Computed properties of ZrGeSi2O8 (C2)

ZrGeSi2O8 was built from SnGeSi2O8 (C2; itself made from SiO2 by substitution) by replacing Sn by Zr.

Method
Structure relaxed by PBEsol in the program VASP. Also run on that structure: the hybrid HSE06@PBE (GPAW). Relaxed separately: the machine-learned potential SevenNet-l3i5+D3(BJ).

Computing times, on virtual CPUs of a shared server
Method | k-points | One run
PBEsol (VASP) | 5×5×4 | not given
HSE06@PBE (GPAW) | 3×3×2 | 2.2 min on 4 CPUs
SevenNet-l3i5+D3(BJ) | n/a | 1 s on 1 CPU
One run is the wall time to compute the 12-atom cell from scratch, at fixed geometry with those k-points, plus any analysis of its bands, orbitals and charges, which differs between methods.

The HSE06@PBE k-mesh misses a band edge, which was reached by a step of 0.08 eV along the PBEsol bands.

Structure
Monoclinic, C2 (No. 5), with a = 7.463 Å, b = 7.434 Å, c = 7.423 Å, β = 90.9°
O 4c (0.303, 0.454, 0.086), 4c (0.175, 0.051, 0.564), 4c (0.061, 0.668, 0.215), 4c (0.071, 0.325, 0.320)
Si 4c (0.192, 0.500, 0.267)
Ge 2b (0, 0.195, 1/2)
Zr 2a (0, 0.807, 0)

Zr has 4 O at 1.95 Å; Si has 4 O at 1.62 to 1.64 Å; Ge has 4 O at 1.74 Å.

Stability
At 0 K, SevenNet-l3i5+D3(BJ) finds no imaginary vibration in a supercell of 48 atoms.

Properties
Band gap (eV): PBEsol gives 4.58, HSE06@PBE gives 6.43
Formation energy (eV/atom): PBEsol gives −2.643, SevenNet-l3i5+D3(BJ) gives −2.551
Volume per atom (Å³): PBEsol gives 17.16, SevenNet-l3i5+D3(BJ) gives 15.97
Bulk modulus (GPa): SevenNet-l3i5+D3(BJ) gives 10
Harmonic-mean electron mass (m_e): PBEsol gives 0.665

In PBEsol the gap is nearly direct; the valence edge is mainly O p; the conduction edge is mainly O s and Ge s.